Relaxed structures: CeIrGa3

In CeIrGa3, a fraction x of the Ce atoms was replaced by La. Every composition used one cell of 10 atoms with 2 of these sites, and the atoms and the lattice relaxed.

CeIrGa3 (Fmm2), relaxed in r2SCAN (our DFT code):
{"group": "Fmm2", "cell": {"a": 5.972, "b": 5.983, "c": 10.622}, "sites": [["Ce", "4a", 0, 0, 0.0096], ["Ga", "4a", 0, 0, 0.4206], ["Ga", "8b", 0.25, 0.25, 0.2695], ["Ir", "4a", 0, 0, 0.647]]}

CeIrGa3 (Fmm2), relaxed in PBEsol (VASP):
{"group": "Fmm2", "cell": {"a": 5.901, "b": 5.912, "c": 10.64}, "sites": [["Ce", "4a", 0, 0, 0.0113], ["Ga", "4a", 0, 0, 0.4192], ["Ga", "8b", 0.25, 0.25, 0.2704], ["Ir", "4a", 0, 0, 0.6446]]}

LaCeIr2Ga6 (Amm2), relaxed in PBEsol (VASP):
{"group": "Amm2", "cell": {"a": 6.0, "b": 6.005, "c": 10.551}, "sites": [["Ce", "2b", 0.5, 0, 0.5109], ["Ga", "2a", 0, 0, 0.4176], ["Ga", "2b", 0.5, 0, 0.9196], ["Ga", "8f", 0.2524, 0.2481, 0.7689], ["Ir", "2a", 0, 0, 0.6466], ["Ir", "2b", 0.5, 0, 0.1474], ["La", "2a", 0, 0, 0.0146]]}

LaCeIr2Ga6 (Amm2), relaxed in rMS-RPBEl (VASP):
{"group": "Amm2", "cell": {"a": 6.039, "b": 6.068, "c": 10.563}, "sites": [["Ce", "2b", 0.5, 0, 0.5107], ["Ga", "2a", 0, 0, 0.4204], ["Ga", "2b", 0.5, 0, 0.9207], ["Ga", "8f", 0.251, 0.2488, 0.7675], ["Ir", "2a", 0, 0, 0.648], ["Ir", "2b", 0.5, 0, 0.1482], ["La", "2a", 0, 0, 0.0143]]}

LaIrGa3 (Fmm2), relaxed in r2SCAN (our DFT code):
{"group": "Fmm2", "cell": {"a": 6.154, "b": 6.163, "c": 10.495}, "sites": [["Ga", "4a", 0, 0, 0.5812], ["Ga", "8b", 0.25, 0.25, 0.2339], ["Ir", "4a", 0, 0, 0.3495], ["La", "4a", 0, 0, 0.9853]]}

LaIrGa3 (Fmm2), relaxed in PBEsol (VASP):
{"group": "Fmm2", "cell": {"a": 6.094, "b": 6.098, "c": 10.462}, "sites": [["Ga", "4a", 0, 0, 0.5825], ["Ga", "8b", 0.25, 0.25, 0.2329], ["Ir", "4a", 0, 0, 0.3511], ["La", "4a", 0, 0, 0.9846]]}
